CuMnF5 (P21/c)

The starting structure is that of CaCuF5 (P21/c), with Ca replaced by Mn.

Method
VASP relaxed the atoms and the lattice in PBE+U, with PBE PAW potentials (F, Mn_pv, Cu), a 520 eV cutoff, Gaussian smearing of 0.05 eV, U = 3.9 eV on Mn d and 5×2×3 k-points along the computed cell's own vectors. r2SCAN was run once at that geometry, with no U, from the same starting spins. The spins are collinear and spin–orbit coupling is left out, so no moment has an orbital part. An atom's moment is the part within a sphere round it, so the atoms' moments needn't add up to the cell's. In a test, such moments on V to Ni lay typically 0.2 to 0.4 μB from measured ordered moments. In a test, a search of spin orders like the one below ended with antiparallel spins for three in four known antiferromagnets, and with parallel ones for seven in eight ferromagnets.

Computing times, on virtual CPUs of a shared server
Method | k-points | Work | Runs | Total CPU time
PBE+U (VASP) | 5×2×3 | 1 cell of 28 atoms, relaxed | 8 | 11 h
r2SCAN (VASP) | 5×2×3 | 1 cell of 28 atoms, fixed geometry | 1 | 1.9 h
A total includes any relaxation, mostly from another method's geometry, and further runs for band edges, spin states, other properties or references, whose cells and meshes can differ.

The PBE+U formation energy is against the pure elements, each relaxed by the same method but with no U on Mn. It includes the fitted corrections of Wang et al. (2021) that the Materials Project uses: −0.462 eV for each F and −1.668 eV for each Mn. In a test on known compounds, such values lay typically 0.05 eV per atom from measured enthalpies, and over 0.18 in one case of ten. It doesn't show whether the crystal is stable against other compounds.

Results
Net spin moment of the 28-atom cell: PBE+U gives 0.00 μB, r2SCAN gives 0.00 μB
Formation energy: PBE+U gives −2.321 eV/atom
Volume: PBE+U gives 13.02 Å³ per atom

In PBE+U the state given has antiparallel spins that cancel, and a gap at the computed k-points. Its spins started with sizes of 5 μB on Mn and 1 μB on Cu. The crystal was first relaxed from a start with parallel spins, and two other patterns of signs were then tried at that geometry. The lower lay 33 meV per atom of Cu or Mn below the first state, so it was relaxed in its turn and is the one given. The first had parallel spins, with a net moment of 20.00 μB for this cell. An order that wasn't tried may lie lower. The relaxation kept the symmetry of the atoms and their starting spins. Any distortions of under 0.02 Å were then averaged out.

Structure
The crystal is monoclinic (P21/c). Its 28-atom cell in POSCAR format:
CuMnF5
1.0
5.197 0 0.062
0 9.9499 0
-2.3288 0 7.0225
F Mn Cu
20 4 4
Direct
0.4239 0.8941 0.3884
0.5761 0.3941 0.1116
0.5761 0.1059 0.6116
0.4239 0.6059 0.8884
0.344 0.6041 0.4671
0.656 0.1041 0.0329
0.656 0.3959 0.5329
0.344 0.8959 0.9671
0.1375 0.4042 0.2336
0.8625 0.9042 0.2664
0.8625 0.5958 0.7664
0.1375 0.0958 0.7336
0.2599 0.1253 0.193
0.7401 0.6253 0.307
0.7401 0.8747 0.807
0.2599 0.3747 0.693
0.1353 0.6862 0.1292
0.8647 0.1862 0.3708
0.8647 0.3138 0.8708
0.1353 0.8138 0.6292
0.5525 0.0118 0.2409
0.4475 0.5118 0.2591
0.4475 0.9882 0.7591
0.5525 0.4882 0.7409
0.0903 0.7529 0.3713
0.9097 0.2529 0.1287
0.9097 0.2471 0.6287
0.0903 0.7471 0.8713

Spin moments in μB, in the same order of atoms:
PBE+U: −0.02 −0.02 0.02 0.02 −0.08 −0.08 0.08 0.08 −0.06 −0.06 0.06 0.06 −0.02 −0.02 0.02 0.02 0.02 0.02 −0.02 −0.02 3.93 3.93 −3.93 −3.93 −0.73 −0.73 0.73 0.73
r2SCAN: 0.01 0.01 −0.01 −0.01 −0.07 −0.07 0.07 0.07 −0.03 −0.03 0.03 0.03 0.01 0.01 −0.01 −0.01 0.03 0.03 −0.03 −0.03 3.82 3.82 −3.82 −3.82 −0.81 −0.81 0.81 0.81